Relaxed structures: Al2PAs

In Al2PAs, one As atom in 7 was replaced by S, Ge or Te. All runs used one cell of 28 atoms, in which the atoms and the lattice relaxed.

S substituting for As in Al2PAs (R3m), 1 in 7, relaxed in PBE (GPAW):
{"group": "R3", "cell": {"a": 10.447, "c": 19.442}, "sites": [["Al", "3a", 0, 0, 0.0032], ["Al", "3a", 0, 0, 0.4969], ["Al", "9b", 0.0474, 0.8091, 0.6689], ["Al", "9b", 0.0509, 0.813, 0.1629], ["Al", "9b", 0.1418, 0.4292, 0.0037], ["Al", "9b", 0.143, 0.4295, 0.4971], ["As", "9b", 0.0483, 0.8081, 0.5419], ["As", "9b", 0.1445, 0.4262, 0.8763], ["P", "3a", 0, 0, 0.375], ["P", "9b", 0.0481, 0.8105, 0.0402], ["P", "9b", 0.1448, 0.4312, 0.3754], ["S", "3a", 0, 0, 0.8751]]}

Ge substituting for As in Al2PAs (R3m), 1 in 7, relaxed in PBE (GPAW):
{"group": "R3", "cell": {"a": 10.491, "c": 19.654}, "sites": [["Al", "3a", 0, 0, 0.5035], ["Al", "3a", 0, 0, 0.9968], ["Al", "9b", 0.0468, 0.2356, 0.1713], ["Al", "9b", 0.049, 0.2388, 0.6645], ["Al", "9b", 0.1418, 0.7148, 0.5028], ["Al", "9b", 0.1429, 0.7149, 0.9972], ["As", "9b", 0.0483, 0.2385, 0.7911], ["As", "9b", 0.1441, 0.716, 0.1239], ["Ge", "3a", 0, 0, 0.1218], ["P", "3a", 0, 0, 0.6253], ["P", "9b", 0.0481, 0.2394, 0.2928], ["P", "9b", 0.1422, 0.7143, 0.6239]]}

Te substituting for As in Al2PAs (R3m), 1 in 7, relaxed in PBE (GPAW):
{"group": "R3", "cell": {"a": 10.542, "c": 19.619}, "sites": [["Al", "3a", 0, 0, 0.0142], ["Al", "3a", 0, 0, 0.4968], ["Al", "9b", 0.0469, 0.8087, 0.1636], ["Al", "9b", 0.0486, 0.8099, 0.6695], ["Al", "9b", 0.1263, 0.4071, 0.4935], ["Al", "9b", 0.1437, 0.43, 0.0023], ["As", "9b", 0.0443, 0.8088, 0.543], ["As", "9b", 0.1448, 0.4317, 0.8756], ["P", "3a", 0, 0, 0.3749], ["P", "9b", 0.0486, 0.8078, 0.042], ["P", "9b", 0.1429, 0.4277, 0.3733], ["Te", "3a", 0, 0, 0.8756]]}
